Relaxed structures: In2BAlN4

Films of In2BAlN4 with (100) faces were cut to different thicknesses. Each has the bulk's composition, and bare surfaces. The in-plane lattice was held at the bulk's, and all atoms relaxed.

The (100) surface of In2BAlN4 (I-4), 4.6 Å film, relaxed in PBEsol:
16
Lattice="8.536 0 0 0 4.562 0 0 0 17.2986" pbc="T T F"
In 1.096 2.293 7.097
In 5.365 4.55 7.097
N 5.151 2.29 7.346
N 0.883 4.553 7.345
B 8.381 0.282 8.649
N 3.994 0.485 8.649
N 8.262 1.796 8.649
B 4.113 1.999 8.649
Al 6.573 2.441 8.649
N 2.701 2.572 8.649
N 6.969 4.271 8.649
Al 2.305 4.402 8.649
N 5.151 2.289 9.953
N 0.883 4.553 9.953
In 1.097 2.293 10.202
In 5.364 4.55 10.202

The (100) surface of In2BAlN4 (I-4), 6.8 Å film, relaxed in PBEsol:
24
Lattice="8.536 0 0 0 4.562 0 0 0 19.5797" pbc="T T F"
N 3.019 1.596 6.823
In 8.523 2.126 7.157
In 6.538 4.251 7.233
B 3.72 2.483 7.638
Al 2.252 0.267 7.68
N 5.184 2.543 7.939
N 5.788 1.43 8.422
N 3.098 3.485 8.529
N 0.852 0.783 8.703
N 7.767 3.556 8.908
In 4.579 0 9.79
B 8.535 0 9.79
In 1.788 2.281 9.79
Al 6.852 2.281 9.79
N 7.767 1.006 10.671
N 0.852 3.779 10.876
N 3.098 1.077 11.051
N 5.788 3.132 11.158
N 5.184 2.019 11.64
B 3.72 2.079 11.942
Al 2.252 4.295 11.899
In 6.538 0.311 12.347
In 8.523 2.435 12.423
N 3.019 2.966 12.756

The (100) surface of In2BAlN4 (I-4), 11.4 Å film, relaxed in PBEsol:
40
Lattice="8.536 0 0 0 4.562 0 0 0 24.1419" pbc="T T F"
N 2.865 1.631 6.714
In 8.516 2.189 7.306
In 6.546 4.226 7.269
B 3.671 2.491 7.46
Al 2.147 0.295 7.599
N 5.139 2.508 7.736
N 5.703 1.434 8.337
N 3.082 3.523 8.346
N 0.88 0.823 8.797
N 7.672 3.552 9.053
In 4.427 0.003 9.71
In 2.072 2.295 9.808
Al 6.601 2.28 9.82
B 0.014 4.547 9.813
N 7.629 0.989 10.655
N 1.044 3.801 10.835
N 5.296 3.033 11.018
N 3.392 1.276 11.226
Al 2.24 0 12.071
In 6.412 0 12.071
In 0.071 2.281 12.071
B 4.336 2.281 12.071
N 3.392 3.286 12.916
N 5.296 1.529 13.123
N 1.044 0.761 13.306
N 7.629 3.573 13.487
B 0.014 0.015 14.329
In 2.072 2.267 14.334
Al 6.601 2.282 14.322
In 4.427 4.559 14.432
N 7.672 1.01 15.089
N 0.88 3.739 15.345
N 3.082 1.039 15.796
N 5.703 3.128 15.805
N 5.139 2.054 16.406
Al 2.147 4.266 16.542
B 3.671 2.071 16.681
In 8.516 2.373 16.836
In 6.546 0.336 16.873
N 2.865 2.931 17.428
